Relaxed structures: GaAl4As4Sb

Biaxial strain was applied to GaAl4As4Sb in the (001) plane. Positive strain is tensile. Indices refer to the conventional cell of the ordered crystal (Imm2). On the tetragonal axes of the simpler crystal in which Al and Ga aren't told apart, (001) is of the type {001}. The atoms and the rest of the lattice relaxed, so that the only stress is the imposed one.

GaAl4As4Sb (Imm2), relaxed in HSE06 (VASP):
{"group": "Imm2", "cell": {"a": 4.083, "b": 4.083, "c": 28.811}, "sites": [["Al", "2b", 0, 0.5, 0.1938], ["Al", "2b", 0, 0.5, 0.4031], ["Al", "2b", 0, 0.5, 0.5967], ["Al", "2b", 0, 0.5, 0.9999], ["As", "2a", 0, 0, 0.0484], ["As", "2a", 0, 0, 0.4515], ["As", "2a", 0, 0, 0.6452], ["As", "2a", 0, 0, 0.8549], ["Ga", "2b", 0, 0.5, 0.8062], ["Sb", "2a", 0, 0, 0.2503]]}

GaAl4As4Sb (Imm2), relaxed in PBEsol (VASP):
{"group": "Imm2", "cell": {"a": 4.088, "b": 4.089, "c": 28.755}, "sites": [["Al", "2a", 0, 0, 0.0002], ["Al", "2a", 0, 0, 0.4033], ["Al", "2a", 0, 0, 0.597], ["Al", "2a", 0, 0, 0.8061], ["As", "2b", 0, 0.5, 0.0486], ["As", "2b", 0, 0.5, 0.4517], ["As", "2b", 0, 0.5, 0.6453], ["As", "2b", 0, 0.5, 0.8547], ["Ga", "2a", 0, 0, 0.1938], ["Sb", "2b", 0, 0.5, 0.2494]]}

GaAl4As4Sb (Imm2), relaxed in r2SCAN (VASP):
{"group": "Imm2", "cell": {"a": 4.087, "b": 4.087, "c": 28.788}, "sites": [["Al", "2b", 0, 0.5, 0.1937], ["Al", "2b", 0, 0.5, 0.4031], ["Al", "2b", 0, 0.5, 0.5966], ["Al", "2b", 0, 0.5, 0.9999], ["As", "2a", 0, 0, 0.0483], ["As", "2a", 0, 0, 0.4515], ["As", "2a", 0, 0, 0.6451], ["As", "2a", 0, 0, 0.855], ["Ga", "2b", 0, 0.5, 0.8063], ["Sb", "2a", 0, 0, 0.2505]]}

GaAl4As4Sb (Imm2), -1.5% biaxial strain in the (001) plane, relaxed in HSE06 (VASP):
{"group": "Imm2", "cell": {"a": 4.023, "b": 4.023, "c": 29.224}, "sites": [["Al", "2a", 0, 0, 0.1939], ["Al", "2a", 0, 0, 0.403], ["Al", "2a", 0, 0, 0.5968], ["Al", "2a", 0, 0, 0.9999], ["As", "2b", 0, 0.5, 0.0484], ["As", "2b", 0, 0.5, 0.4515], ["As", "2b", 0, 0.5, 0.6454], ["As", "2b", 0, 0.5, 0.8547], ["Ga", "2a", 0, 0, 0.8061], ["Sb", "2b", 0, 0.5, 0.2504]]}

GaAl4As4Sb (Imm2), -1.5% biaxial strain in the (001) plane, relaxed in PBEsol (VASP):
{"group": "Imm2", "cell": {"a": 4.027, "b": 4.027, "c": 29.186}, "sites": [["Al", "2a", 0, 0, 0.0002], ["Al", "2a", 0, 0, 0.4032], ["Al", "2a", 0, 0, 0.5972], ["Al", "2a", 0, 0, 0.806], ["As", "2b", 0, 0.5, 0.0487], ["As", "2b", 0, 0.5, 0.4516], ["As", "2b", 0, 0.5, 0.6455], ["As", "2b", 0, 0.5, 0.8546], ["Ga", "2a", 0, 0, 0.1939], ["Sb", "2b", 0, 0.5, 0.2493]]}

GaAl4As4Sb (Imm2), -1.5% biaxial strain in the (001) plane, relaxed in r2SCAN (VASP):
{"group": "Imm2", "cell": {"a": 4.025, "b": 4.026, "c": 29.194}, "sites": [["Al", "2a", 0, 0, 0.1938], ["Al", "2a", 0, 0, 0.403], ["Al", "2a", 0, 0, 0.5968], ["Al", "2a", 0, 0, 0.9999], ["As", "2b", 0, 0.5, 0.0484], ["As", "2b", 0, 0.5, 0.4514], ["As", "2b", 0, 0.5, 0.6453], ["As", "2b", 0, 0.5, 0.8548], ["Ga", "2a", 0, 0, 0.8062], ["Sb", "2b", 0, 0.5, 0.2505]]}

GaAl4As4Sb (Imm2), -0.75% biaxial strain in the (001) plane, relaxed in HSE06 (VASP):
{"group": "Imm2", "cell": {"a": 4.053, "b": 4.054, "c": 29.003}, "sites": [["Al", "2a", 0, 0, 0.1938], ["Al", "2a", 0, 0, 0.4031], ["Al", "2a", 0, 0, 0.5968], ["Al", "2a", 0, 0, 0.9999], ["As", "2b", 0, 0.5, 0.0484], ["As", "2b", 0, 0.5, 0.4515], ["As", "2b", 0, 0.5, 0.6453], ["As", "2b", 0, 0.5, 0.8548], ["Ga", "2a", 0, 0, 0.8061], ["Sb", "2b", 0, 0.5, 0.2503]]}

GaAl4As4Sb (Imm2), -0.75% biaxial strain in the (001) plane, relaxed in PBEsol (VASP):
{"group": "Imm2", "cell": {"a": 4.058, "b": 4.058, "c": 28.972}, "sites": [["Al", "2a", 0, 0, 0.0002], ["Al", "2a", 0, 0, 0.4032], ["Al", "2a", 0, 0, 0.5971], ["Al", "2a", 0, 0, 0.806], ["As", "2b", 0, 0.5, 0.0486], ["As", "2b", 0, 0.5, 0.4516], ["As", "2b", 0, 0.5, 0.6454], ["As", "2b", 0, 0.5, 0.8546], ["Ga", "2a", 0, 0, 0.1938], ["Sb", "2b", 0, 0.5, 0.2493]]}

GaAl4As4Sb (Imm2), -0.75% biaxial strain in the (001) plane, relaxed in r2SCAN (VASP):
{"group": "Imm2", "cell": {"a": 4.056, "b": 4.056, "c": 28.994}, "sites": [["Al", "2b", 0, 0.5, 0.1938], ["Al", "2b", 0, 0.5, 0.403], ["Al", "2b", 0, 0.5, 0.5967], ["Al", "2b", 0, 0.5, 0.9999], ["As", "2a", 0, 0, 0.0483], ["As", "2a", 0, 0, 0.4515], ["As", "2a", 0, 0, 0.6452], ["As", "2a", 0, 0, 0.8549], ["Ga", "2b", 0, 0.5, 0.8062], ["Sb", "2a", 0, 0, 0.2505]]}

GaAl4As4Sb (Imm2), +0.75% biaxial strain in the (001) plane, relaxed in HSE06 (VASP):
{"group": "Imm2", "cell": {"a": 4.115, "b": 4.115, "c": 28.519}, "sites": [["Al", "2a", 0, 0, 0.1937], ["Al", "2a", 0, 0, 0.4032], ["Al", "2a", 0, 0, 0.5966], ["Al", "2a", 0, 0, 0.9999], ["As", "2b", 0, 0.5, 0.0483], ["As", "2b", 0, 0.5, 0.4516], ["As", "2b", 0, 0.5, 0.6451], ["As", "2b", 0, 0.5, 0.8551], ["Ga", "2a", 0, 0, 0.8062], ["Sb", "2b", 0, 0.5, 0.2503]]}

GaAl4As4Sb (Imm2), +0.75% biaxial strain in the (001) plane, relaxed in PBEsol (VASP):
{"group": "Imm2", "cell": {"a": 4.119, "b": 4.119, "c": 28.535}, "sites": [["Al", "2b", 0, 0.5, 0.0002], ["Al", "2b", 0, 0.5, 0.4033], ["Al", "2b", 0, 0.5, 0.5969], ["Al", "2b", 0, 0.5, 0.8062], ["As", "2a", 0, 0, 0.0486], ["As", "2a", 0, 0, 0.4517], ["As", "2a", 0, 0, 0.6452], ["As", "2a", 0, 0, 0.8548], ["Ga", "2b", 0, 0.5, 0.1937], ["Sb", "2a", 0, 0, 0.2494]]}

GaAl4As4Sb (Imm2), +0.75% biaxial strain in the (001) plane, relaxed in r2SCAN (VASP):
{"group": "Imm2", "cell": {"a": 4.117, "b": 4.118, "c": 28.582}, "sites": [["Al", "2b", 0, 0.5, 0.1936], ["Al", "2b", 0, 0.5, 0.4032], ["Al", "2b", 0, 0.5, 0.5966], ["Al", "2b", 0, 0.5, 0.9999], ["As", "2a", 0, 0, 0.0483], ["As", "2a", 0, 0, 0.4515], ["As", "2a", 0, 0, 0.6451], ["As", "2a", 0, 0, 0.8551], ["Ga", "2b", 0, 0.5, 0.8063], ["Sb", "2a", 0, 0, 0.2504]]}

GaAl4As4Sb (Imm2), +1.5% biaxial strain in the (001) plane, relaxed in HSE06 (VASP):
{"group": "Imm2", "cell": {"a": 4.145, "b": 4.145, "c": 28.378}, "sites": [["Al", "2a", 0, 0, 0.1936], ["Al", "2a", 0, 0, 0.4033], ["Al", "2a", 0, 0, 0.5966], ["Al", "2a", 0, 0, 0.9999], ["As", "2b", 0, 0.5, 0.0483], ["As", "2b", 0, 0.5, 0.4516], ["As", "2b", 0, 0.5, 0.645], ["As", "2b", 0, 0.5, 0.8551], ["Ga", "2a", 0, 0, 0.8062], ["Sb", "2b", 0, 0.5, 0.2502]]}

GaAl4As4Sb (Imm2), +1.5% biaxial strain in the (001) plane, relaxed in PBEsol (VASP):
{"group": "Imm2", "cell": {"a": 4.15, "b": 4.15, "c": 28.309}, "sites": [["Al", "2a", 0, 0, 0.0002], ["Al", "2a", 0, 0, 0.4034], ["Al", "2a", 0, 0, 0.5969], ["Al", "2a", 0, 0, 0.8063], ["As", "2b", 0, 0.5, 0.0485], ["As", "2b", 0, 0.5, 0.4517], ["As", "2b", 0, 0.5, 0.645], ["As", "2b", 0, 0.5, 0.8549], ["Ga", "2a", 0, 0, 0.1937], ["Sb", "2b", 0, 0.5, 0.2494]]}

GaAl4As4Sb (Imm2), +1.5% biaxial strain in the (001) plane, relaxed in r2SCAN (VASP):
{"group": "Imm2", "cell": {"a": 4.148, "b": 4.148, "c": 28.373}, "sites": [["Al", "2a", 0, 0, 0.1936], ["Al", "2a", 0, 0, 0.4033], ["Al", "2a", 0, 0, 0.5965], ["Al", "2a", 0, 0, 0.9999], ["As", "2b", 0, 0.5, 0.0482], ["As", "2b", 0, 0.5, 0.4516], ["As", "2b", 0, 0.5, 0.645], ["As", "2b", 0, 0.5, 0.8552], ["Ga", "2a", 0, 0, 0.8064], ["Sb", "2b", 0, 0.5, 0.2504]]}

GaAl4As4Sb (Imm2), +1.5% biaxial strain in the (001) plane, other dimensions held, relaxed in HSE06 (VASP):
{"group": "Imm2", "cell": {"a": 4.145, "b": 4.145, "c": 28.824}, "sites": [["Al", "2a", 0, 0, 0.1937], ["Al", "2a", 0, 0, 0.4032], ["Al", "2a", 0, 0, 0.5967], ["Al", "2a", 0, 0, 0.9999], ["As", "2b", 0, 0.5, 0.0484], ["As", "2b", 0, 0.5, 0.4516], ["As", "2b", 0, 0.5, 0.6452], ["As", "2b", 0, 0.5, 0.855], ["Ga", "2a", 0, 0, 0.8061], ["Sb", "2b", 0, 0.5, 0.2502]]}

GaAl4As4Sb (Imm2), +1.5% biaxial strain in the (001) plane, other dimensions held, relaxed in PBEsol (VASP):
{"group": "Imm2", "cell": {"a": 4.15, "b": 4.15, "c": 28.755}, "sites": [["Al", "2b", 0, 0.5, 0.0001], ["Al", "2b", 0, 0.5, 0.4033], ["Al", "2b", 0, 0.5, 0.597], ["Al", "2b", 0, 0.5, 0.8061], ["As", "2a", 0, 0, 0.0486], ["As", "2a", 0, 0, 0.4517], ["As", "2a", 0, 0, 0.6452], ["As", "2a", 0, 0, 0.8548], ["Ga", "2b", 0, 0.5, 0.1938], ["Sb", "2a", 0, 0, 0.2494]]}

GaAl4As4Sb (Imm2), +1.5% biaxial strain in the (001) plane, other dimensions held, relaxed in r2SCAN (VASP):
{"group": "Imm2", "cell": {"a": 4.148, "b": 4.148, "c": 28.788}, "sites": [["Al", "2a", 0, 0, 0.1937], ["Al", "2a", 0, 0, 0.4032], ["Al", "2a", 0, 0, 0.5966], ["Al", "2a", 0, 0, 0.9999], ["As", "2b", 0, 0.5, 0.0483], ["As", "2b", 0, 0.5, 0.4515], ["As", "2b", 0, 0.5, 0.6451], ["As", "2b", 0, 0.5, 0.8551], ["Ga", "2a", 0, 0, 0.8062], ["Sb", "2b", 0, 0.5, 0.2504]]}
